Relaxed structures: SnGe5

Biaxial strain was applied to SnGe5 in the (010) plane. Positive strain is tensile. Indices refer to the conventional cell of the ordered crystal (Imm2). On the cubic axes of the simpler crystal in which Ge and Sn aren't told apart, (010) is of the type {110}. The atoms and the rest of the lattice relaxed, so that the only stress is the imposed one.

SnGe5 (Imm2), relaxed in HSEsol (our DFT code):
{"group": "Imm2", "cell": {"a": 4.084, "b": 12.252, "c": 5.782}, "sites": [["Ge", "2a", 0, 0, 0.2258], ["Ge", "4d", 0, 0.1685, 0.0003], ["Ge", "4d", 0, 0.3252, 0.2618], ["Sn", "2b", 0, 0.5, 0.0001]]}

SnGe5 (Imm2), relaxed in LDA (CP2K):
{"group": "Imm2", "cell": {"a": 4.053, "b": 12.157, "c": 5.739}, "sites": [["Ge", "2a", 0, 0, 0.2264], ["Ge", "4d", 0, 0.1684, 0.0004], ["Ge", "4d", 0, 0.3253, 0.2615], ["Sn", "2b", 0, 0.5, 0.9999]]}

SnGe5 (Imm2), +1.5% biaxial strain in the (010) plane, relaxed in r2SCAN (our DFT code):
{"group": "Imm2", "cell": {"a": 4.179, "b": 12.28, "c": 5.922}, "sites": [["Ge", "2a", 0, 0, 0.7732], ["Ge", "4d", 0, 0.1687, 0.0004], ["Ge", "4d", 0, 0.3252, 0.737], ["Sn", "2b", 0, 0.5, 0.0021]]}

SnGe5 (Imm2), +1.5% biaxial strain in the (010) plane, relaxed in PBEsol (our DFT code):
{"group": "Imm2", "cell": {"a": 4.175, "b": 12.254, "c": 5.918}, "sites": [["Ge", "2a", 0, 0, 0.227], ["Ge", "4d", 0, 0.1688, 0.9992], ["Ge", "4d", 0, 0.3252, 0.2633], ["Sn", "2b", 0, 0.5, 0.9981]]}

SnGe5 (Imm2), +1.5% biaxial strain in the (010) plane, relaxed in HSE06 (our DFT code):
{"group": "Imm2", "cell": {"a": 4.185, "b": 12.295, "c": 5.924}, "sites": [["Ge", "2a", 0, 0, 0.7724], ["Ge", "4d", 0, 0.1687, 0.0005], ["Ge", "4d", 0, 0.3255, 0.7372], ["Sn", "2b", 0, 0.5, 0.0021]]}

SnGe5 (Imm2), +1.5% biaxial strain in the (010) plane, relaxed in HSEsol (our DFT code):
{"group": "Imm2", "cell": {"a": 4.146, "b": 12.173, "c": 5.868}, "sites": [["Ge", "2a", 0, 0, 0.7726], ["Ge", "4d", 0, 0.1687, 0.0007], ["Ge", "4d", 0, 0.3254, 0.737], ["Sn", "2b", 0, 0.5, 0.002]]}

SnGe5 (Imm2), +1.5% biaxial strain in the (010) plane, relaxed in LDA (CP2K):
{"group": "Imm2", "cell": {"a": 4.113, "b": 12.08, "c": 5.824}, "sites": [["Ge", "2a", 0, 0, 0.7721], ["Ge", "4d", 0, 0.1686, 0.0006], ["Ge", "4d", 0, 0.3254, 0.7374], ["Sn", "2b", 0, 0.5, 0.002]]}

SnGe5 (Imm2), +3% biaxial strain in the (010) plane, relaxed in r2SCAN (our DFT code):
{"group": "Imm2", "cell": {"a": 4.24, "b": 12.213, "c": 6.01}, "sites": [["Ge", "2a", 0, 0, 0.7718], ["Ge", "4d", 0, 0.1689, 0.0011], ["Ge", "4d", 0, 0.3254, 0.736], ["Sn", "2b", 0, 0.5, 0.0039]]}

SnGe5 (Imm2), +3% biaxial strain in the (010) plane, relaxed in PBEsol (our DFT code):
{"group": "Imm2", "cell": {"a": 4.236, "b": 12.165, "c": 6.005}, "sites": [["Ge", "2a", 0, 0, 0.7712], ["Ge", "4d", 0, 0.169, 0.002], ["Ge", "4d", 0, 0.3254, 0.7353], ["Sn", "2b", 0, 0.5, 0.0041]]}

SnGe5 (Imm2), +3% biaxial strain in the (010) plane, relaxed in HSE06 (our DFT code):
{"group": "Imm2", "cell": {"a": 4.246, "b": 12.232, "c": 6.012}, "sites": [["Ge", "2a", 0, 0, 0.771], ["Ge", "4d", 0, 0.1688, 0.0012], ["Ge", "4d", 0, 0.3256, 0.7363], ["Sn", "2b", 0, 0.5, 0.0039]]}

SnGe5 (Imm2), +3% biaxial strain in the (010) plane, relaxed in HSEsol (our DFT code):
{"group": "Imm2", "cell": {"a": 4.207, "b": 12.108, "c": 5.955}, "sites": [["Ge", "2a", 0, 0, 0.7712], ["Ge", "4d", 0, 0.1689, 0.0015], ["Ge", "4d", 0, 0.3255, 0.7361], ["Sn", "2b", 0, 0.5, 0.0038]]}

SnGe5 (Imm2), +3% biaxial strain in the (010) plane, relaxed in LDA (CP2K):
{"group": "Imm2", "cell": {"a": 4.174, "b": 12.009, "c": 5.91}, "sites": [["Ge", "2a", 0, 0, 0.7707], ["Ge", "4d", 0, 0.1688, 0.0014], ["Ge", "4d", 0, 0.3256, 0.7363], ["Sn", "2b", 0, 0.5, 0.0039]]}

SnGe5 (Imm2), +4.5% biaxial strain in the (010) plane, relaxed in r2SCAN (our DFT code):
{"group": "Imm2", "cell": {"a": 4.302, "b": 12.148, "c": 6.097}, "sites": [["Ge", "2a", 0, 0, 0.2296], ["Ge", "4d", 0, 0.169, 0.9981], ["Ge", "4d", 0, 0.3255, 0.2649], ["Sn", "2b", 0, 0.5, 0.9943]]}

SnGe5 (Imm2), +4.5% biaxial strain in the (010) plane, relaxed in PBEsol (our DFT code):
{"group": "Imm2", "cell": {"a": 4.298, "b": 12.097, "c": 6.093}, "sites": [["Ge", "2a", 0, 0, 0.7699], ["Ge", "4d", 0, 0.1692, 0.0028], ["Ge", "4d", 0, 0.3255, 0.7344], ["Sn", "2b", 0, 0.5, 0.0059]]}

SnGe5 (Imm2), +4.5% biaxial strain in the (010) plane, relaxed in HSE06 (our DFT code):
{"group": "Imm2", "cell": {"a": 4.308, "b": 12.178, "c": 6.099}, "sites": [["Ge", "2a", 0, 0, 0.7699], ["Ge", "4d", 0, 0.1689, 0.0017], ["Ge", "4d", 0, 0.3257, 0.7357], ["Sn", "2b", 0, 0.5, 0.0054]]}

SnGe5 (Imm2), +4.5% biaxial strain in the (010) plane, relaxed in HSEsol (our DFT code):
{"group": "Imm2", "cell": {"a": 4.268, "b": 12.051, "c": 6.042}, "sites": [["Ge", "2a", 0, 0, 0.7699], ["Ge", "4d", 0, 0.169, 0.002], ["Ge", "4d", 0, 0.3257, 0.7354], ["Sn", "2b", 0, 0.5, 0.0053]]}

SnGe5 (Imm2), +4.5% biaxial strain in the (010) plane, relaxed in LDA (CP2K):
{"group": "Imm2", "cell": {"a": 4.235, "b": 11.944, "c": 5.996}, "sites": [["Ge", "2a", 0, 0, 0.7694], ["Ge", "4d", 0, 0.169, 0.0022], ["Ge", "4d", 0, 0.3257, 0.7354], ["Sn", "2b", 0, 0.5, 0.0055]]}

SnGe5 (Imm2), +4.5% biaxial strain in the (010) plane, other dimensions held, relaxed in r2SCAN (our DFT code):
{"group": "Imm2", "cell": {"a": 4.302, "b": 12.355, "c": 6.097}, "sites": [["Ge", "2a", 0, 0, 0.2287], ["Ge", "4d", 0, 0.1688, 0.9992], ["Ge", "4d", 0, 0.3255, 0.2636], ["Sn", "2b", 0, 0.5, 0.9955]]}

SnGe5 (Imm2), +4.5% biaxial strain in the (010) plane, other dimensions held, relaxed in PBEsol (our DFT code):
{"group": "Imm2", "cell": {"a": 4.298, "b": 12.345, "c": 6.093}, "sites": [["Ge", "2a", 0, 0, 0.771], ["Ge", "4d", 0, 0.1689, 0.0014], ["Ge", "4d", 0, 0.3255, 0.7358], ["Sn", "2b", 0, 0.5, 0.0045]]}

SnGe5 (Imm2), +4.5% biaxial strain in the (010) plane, other dimensions held, relaxed in HSE06 (our DFT code):
{"group": "Imm2", "cell": {"a": 4.308, "b": 12.367, "c": 6.099}, "sites": [["Ge", "2a", 0, 0, 0.7706], ["Ge", "4d", 0, 0.1688, 0.0008], ["Ge", "4d", 0, 0.3258, 0.7367], ["Sn", "2b", 0, 0.5, 0.0044]]}

SnGe5 (Imm2), +4.5% biaxial strain in the (010) plane, other dimensions held, relaxed in HSEsol (our DFT code):
{"group": "Imm2", "cell": {"a": 4.268, "b": 12.252, "c": 6.042}, "sites": [["Ge", "2a", 0, 0, 0.7707], ["Ge", "4d", 0, 0.1688, 0.001], ["Ge", "4d", 0, 0.3257, 0.7365], ["Sn", "2b", 0, 0.5, 0.0043]]}

SnGe5 (Imm2), +4.5% biaxial strain in the (010) plane, other dimensions held, relaxed in LDA (CP2K):
{"group": "Imm2", "cell": {"a": 4.235, "b": 12.157, "c": 5.996}, "sites": [["Ge", "2a", 0, 0, 0.7703], ["Ge", "4d", 0, 0.1688, 0.0011], ["Ge", "4d", 0, 0.3257, 0.7366], ["Sn", "2b", 0, 0.5, 0.0043]]}
